Relaxed structures: InAlAsSb

One point defect at a time was put into InAlAsSb: Sb-on-Al antisite; As vacancy; In vacancy. The perfect cell has 32 atoms. Its lattice was held, and the atoms relaxed.

A neutral Sb-on-Al antisite in InAlAsSb (Pmm2), 32-atom cell, spin-polarized, relaxed in PBE (VASP):
{"group": "Fmm2", "cell": {"a": 17.416, "b": 17.602, "c": 12.382}, "sites": [["Al", "4a", 0, 0, 0.4954], ["Al", "8b", 0.25, 0.25, 0.4909], ["Al", "8c", 0, 0.2473, 0.4911], ["Al", "8d", 0.2393, 0, 0.492], ["As", "8d", 0.1192, 0, 0.3844], ["As", "8d", 0.1453, 0, 0.8773], ["As", "16e", 0.125, 0.2492, 0.3856], ["In", "16e", 0.1272, 0.1244, 0.2607], ["In", "16e", 0.1282, 0.1267, 0.7594], ["Sb", "4a", 0, 0, 0.9782], ["Sb", "8c", 0, 0.1244, 0.6202], ["Sb", "8c", 0, 0.13, 0.1205], ["Sb", "16e", 0.2496, 0.1253, 0.1127]]}

A neutral As vacancy in InAlAsSb (Pmm2), 32-atom cell, relaxed in PBE (VASP):
{"group": "Fmm2", "cell": {"a": 17.416, "b": 17.602, "c": 12.382}, "sites": [["Al", "8d", 0.1224, 0, 0.1191], ["Al", "8d", 0.1512, 0, 0.625], ["Al", "16e", 0.1218, 0.2461, 0.1128], ["As", "4a", 0, 0, 0.0085], ["As", "8b", 0.25, 0.25, 0.0095], ["As", "8c", 0, 0.2459, 0.5016], ["As", "8d", 0.2404, 0, 0.9988], ["In", "8c", 0, 0.097, 0.4152], ["In", "8c", 0, 0.1248, 0.883], ["In", "16e", 0.2472, 0.128, 0.377], ["Sb", "16e", 0.1158, 0.1237, 0.2452], ["Sb", "16e", 0.124, 0.1269, 0.7343]]}

A neutral In vacancy in InAlAsSb (Pmm2), 32-atom cell, relaxed in PBE (VASP):
{"group": "Fmm2", "cell": {"a": 17.416, "b": 17.602, "c": 12.382}, "sites": [["Al", "16e", 0.1207, 0.1251, 0.7395], ["Al", "16e", 0.1219, 0.1214, 0.2413], ["As", "8c", 0, 0.1119, 0.6257], ["As", "8c", 0, 0.1266, 0.1287], ["As", "16e", 0.2488, 0.1239, 0.6369], ["In", "4a", 0, 0, 0.0041], ["In", "8b", 0.25, 0.25, 0.011], ["In", "8c", 0, 0.2417, 0.5147], ["In", "8d", 0.2358, 0, 0.509], ["Sb", "8d", 0.0949, 0, 0.3737], ["Sb", "8d", 0.1324, 0, 0.8658], ["Sb", "16e", 0.1236, 0.2483, 0.3647]]}
